Crystal record: ZrTa2MoC2 (Pm)

This crystal was built from Ta2C (P-3m1) by making a 1 + 1 superlattice of Ta and Mo (0001) planes, then rearranging the Mo and Ta atoms into a pattern of space group P21/m, then making a 1 + 1 superlattice of Mo and Zr (100) planes ({0001} on the underlying hexagonal axes).

Method
Our DFT code relaxed the cell in r2SCAN, with our DFT code's soft PAW datasets, plane waves to 500 eV, Gaussian smearing of 0.1 eV. A copy was also relaxed with the hybrid HSE06 (our DFT code), PBEsol (our DFT code) and the machine-learned potential PET-OMat-S.

Computing times, on virtual CPUs of a shared AMD EPYC server
Method | k-points | One run
r2SCAN (our DFT code) | 13×8×7 | 89 s on 1 CPU
r2SCAN (VASP) | 13×8×7 | not given
PBEsol (our DFT code) | 13×8×7 | 57 s on 1 CPU
SCAN+rVV10 (VASP) | 13×8×7 | not given
MS2 (VASP) | 13×8×7 | not given
HSE06 (our DFT code) | 12×8×7 | 77 s on 6 CPUs
PET-OMat-S | n/a | under 1 s on 1 CPU
PBEsol+DMFT (w2dynamics) | 12×8×6 | not given
One run is the wall time to compute the 6-atom cell from scratch, at fixed geometry with those k-points, plus any analysis of its bands, orbitals and charges, which differs between methods. DMFT's k-points and times are for primitive cells, which can have fewer atoms, and one run covers its bands and all the iterations of its loop.

The formation energy's elemental references include diamond-cubic C. HSE06 tends to make a metal's bands too wide and its moments too large, so a GGA is often nearer to measurement. The density of states is a broadened average over interpolated bands, and can be 20% or more from the value at the Fermi level itself.

Structure
The crystal is monoclinic (Pm). Its primitive cell in POSCAR format:
ZrTa2MoC2
1.0
-3.1645 0 0
0 -0.0595 -4.9889
0 -5.3799 -0.1364
C Zr Ta Mo
2 1 2 1
Direct
0 0.003 0.9949
0.5 0.9985 0.5044
0.5 0.7243 0.1787
0 0.7539 0.6781
0.5 0.2556 0.8186
0 0.2255 0.3252

Stability
At 0 K, PET-OMat-S finds it unstable against strain.

Properties
Formation energy (eV/atom): r2SCAN gives −0.584, HSE06 gives −0.607, PBEsol gives −0.536, PET-OMat-S gives −0.516
Volume per atom (Å³): r2SCAN gives 14.15, HSE06 gives 14.01, PBEsol gives 13.88, PET-OMat-S gives 14.25
Density of states within 0.4 eV of E_F (states/eV per atom): r2SCAN gives 0.36, HSE06 gives 0.27, PBEsol gives 0.42

It has no band gap in r2SCAN, and the states at the Fermi level are mainly Ta d and Mo d. It has none in HSE06 either. Dynamical mean-field theory (PBEsol+DMFT in w2dynamics; U = 3.2 eV and J = 0.53 eV on Mo d) describes the paramagnet at 600 K. Such results depend on U and J. The paramagnet is a Fermi liquid. It has a mass enhancement of 1.0 and no large unscreened d moment.